Trigonal Li3Lu2ScS6 from first principles

Li3Lu2ScS6 was built from LiLuTe2 (P-3m1) by replacing 33.3% of the Lu by Sc in an ordered pattern, then replacing Te by S.

Method
We optimised the atoms and lattice with plane-wave r2SCAN in our DFT code, keeping the symmetry. We then ran the hybrid HSE06 (VASP) and TASK (GPAW) on the result. For comparison we relaxed it with PBEsol (our DFT code).

Computing times, on virtual CPUs of a shared AMD EPYC server
Method | k-points | One run
r2SCAN (our DFT code) | 4×4×4 | 27 s on 1 CPU
PBEsol (our DFT code) | 4×4×4 | 24 s on 1 CPU
TASK (GPAW) | 4×4×4 | not given
Hartree-Fock (VASP) | 2×2×2 | not given
HSE06 (VASP) | 2×2×2 | not given
One run is the wall time to compute the 12-atom cell from scratch, at fixed geometry with those k-points, plus any analysis of its bands, orbitals and charges, which differs between methods.

The formation energy's elemental references include the S8 molecule. TASK is a meta-GGA for band gaps, whose exchange depends strongly on the kinetic energy density, with LDA correlation.

Structure
Trigonal, P-31m (No. 162), with a = 6.466 Å, c = 6.341 Å
Li 1a (0, 0, 0), 2c (1/3, 2/3, 0)
S 6k (0, 0.3264, 0.258)
Sc 1b (0, 0, 1/2)
Lu 2d (1/3, 2/3, 1/2)

Sc has 6 S at 2.61 Å.

Stability
At 0 K, r2SCAN finds no imaginary vibration at the zone centre.

Properties
Property | Method and value
Band gap (eV) | r2SCAN gives 2.07, HSE06 gives 2.72, PBEsol gives 1.49, TASK gives 2.73
Formation energy (eV/atom) | r2SCAN gives −2.054, PBEsol gives −1.834
Volume per atom (Å³) | r2SCAN gives 19.13, PBEsol gives 18.44
Mean static permittivity | r2SCAN gives 20.3, PBEsol gives 19.7
Bulk modulus (GPa) | PBEsol gives 53
Harmonic-mean electron mass (m_e) | r2SCAN gives 0.639, PBEsol gives 0.551, TASK gives 0.725
Harmonic-mean hole mass (m_e) | r2SCAN gives 0.51, PBEsol gives 0.47, TASK gives 0.55
Long-wavelength refractive index | r2SCAN gives 2.39, PBEsol gives 2.61
Shear modulus (GPa) | PBEsol gives 35

In r2SCAN the gap is indirect; the valence edge is mainly S p; the conduction edge is mainly Sc d and Lu d. Hartree-Fock typically makes a semiconductor's gap 5.9 eV too wide. Hartree-Fock in the program VASP disagrees on the band gap, giving 9.29 eV.